Relaxed structures: WO2

In a sheet of WO2, every W atom was replaced by Mo or Ta. Each began in the structure of WO2, and the atoms and the in-plane lattice relaxed within its symmetry.

A sheet of TaO2, relaxed in PBEsol:
3
Lattice="1.4729 2.5512 0 -2.9459 0 0 0 0 15.4823" pbc="T T F"
O 0 1.701 6.567
Ta -1.473 0.85 7.741
O 0 1.701 8.916
